Monoclinic Ti2V4MoWC4 from first principles

This crystal was derived from TiV2WSi2 (Amm2; itself made from TiSi2 by substitution) by replacing 50% of the W by Mo in an ordered pattern, then replacing Si by C.

Method
Structure relaxed by r2SCAN in a DFT program. Also run on that structure: the hybrid HISS+SOC. Relaxed separately: the hybrid HSE06 and PBEsol.

Computing times, on virtual CPUs of a shared AMD EPYC server
Method | k-points | One run
r2SCAN | 7×7×6 | 2.6 min on 1 CPU
PBEsol | 7×7×6 | 2 min on 1 CPU
HISS+SOC | 7×7×6 | 11 min on 16 CPUs
HSE06 | 7×7×6 | 3.4 min on 12 CPUs
One run is the wall time to compute the 12-atom cell from scratch, at fixed geometry with those k-points, plus any analysis of its bands, orbitals and charges, which differs between methods.

The cell's proportions changed by 82% as it relaxed. The formation energy's elemental references include diamond-cubic C. HSE06 tends to make a metal's bands too wide and its moments too large, so a GGA is often nearer to measurement. HISS+SOC tends to make a metal's bands too wide and its moments too large, so a GGA is often nearer to measurement. HISS is a doubly range-separated hybrid on PBE, with exact exchange only at middle range. The density of states is a broadened average over interpolated bands, and can be 20% or more from the value at the Fermi level itself.

Structure
data_Ti2V4MoWC4
_symmetry_space_group_name_H-M 'Cm'
_symmetry_Int_Tables_number 8
_cell_length_a 9.319
_cell_length_b 5.922
_cell_length_c 6.891
_cell_angle_alpha 90
_cell_angle_beta 132.42
_cell_angle_gamma 90
loop_
_atom_site_label
_atom_site_fract_x
_atom_site_fract_y
_atom_site_fract_z
C1 0.3743 0 0.7429
C2 0.8736 0 0.7419
C3 0.1256 0.2508 0.2582
Ti1 0.3275 0.2504 0.9151
V1 0.0886 0 0.4202
V2 0.5889 0 0.4219
V3 0.4164 0.2501 0.5796
Mo1 0.1676 0 0.0831
W1 0.668 0 0.0842

Properties
Property | r2SCAN | HSE06 | PBEsol | HISS+SOC
Formation energy (eV/atom) | −0.553 | −0.576 | −0.505 | n/a
Volume per atom (Å³) | 11.70 | 11.47 | 11.49 | n/a
Density of states within 0.4 eV of E_F (states/eV per atom) | 0.49 | 0.30 | 0.60 | 0.23

It has no band gap in r2SCAN. It has none in HISS+SOC or HSE06 either.

Stability
At 0 K, the machine-learned potential MACE-MPA-0 finds no imaginary vibration at the zone centre.